Monoclinic Ca3Sn2PbTe6 from first principles

Ca3Sn2PbTe6 was modelled from CaSnTe2 (P4/mmm) by replacing 33.3% of the Sn by Pb in an ordered pattern.

Method
The geometry is from HSE06 (our DFT code, 420 eV cutoff) under symmetry constraints. Values from r2SCAN (our DFT code) and the machine-learned potential PET-OMat-S follow a separate relaxation.

Computing times, on virtual CPUs of a shared AMD EPYC server
Method | k-points | One run
HSE06 (our DFT code) | 5×5×3 | 73 s on 6 CPUs
r2SCAN (our DFT code) | 5×5×3 | 2.2 min on 1 CPU
r2SCAN-L (VASP) | 5×5×3 | not given
SCAN (VASP) | 5×5×3 | not given
r2SCANh+SOC (our DFT code) | 3×3×2 | 2.8 min on 8 CPUs
PET-OMat-S | n/a | under 1 s on 1 CPU
One run is the wall time to compute the 12-atom cell from scratch, at fixed geometry with those k-points, plus any analysis of its bands, orbitals and charges, which differs between methods. Semilocal runs correct the energies, forces and stresses of r2SCANh+SOC (our DFT code) for a coarse k-mesh, and a single run's time leaves them out.

Spin-orbit coupling is left out of the properties listed below, though the crystal holds Pb and Te.

Structure
Monoclinic, C2/m (No. 12), with a = 14.323 Å, b = 6.398 Å, c = 9.062 Å, β = 108.4°
Ca 4i (0.1669, 0, 0.333), 2b (0, 1/2, 0)
Pb 2d (0, 1/2, 1/2)
Sn 4i (0.1655, 0, 0.833)
Te 4i (0.3313, 0, 0.162), 2c (0, 0, 1/2), 4i (0.3309, 0, 0.669), 2a (0, 0, 0)

Stability
At 0 K, PBEsol in our DFT code finds no imaginary vibration at the zone centre, though PET-OMat-S finds a vibration that is very soft or unstable.

Properties
Property | HSE06 | r2SCAN | PET-OMat-S
Band gap (eV) | 0.76 | 0.67 | n/a
Formation energy (eV/atom) | −1.088 | −1.129 | −0.995
Volume per atom (Å³) | 32.83 | 32.98 | 33.36
Bulk modulus (GPa) | n/a | n/a | 39
Harmonic-mean electron mass (m_e) | n/a | 0.133 | n/a
Harmonic-mean hole mass (m_e) | n/a | 0.08 | n/a

In HSE06 the gap is direct in this ordered cell. Local-orbital LDA in the program CP2K disagrees on the band gap, giving 0.38 eV. PBEsol in our DFT code disagrees on the band gap, giving 0.41 eV.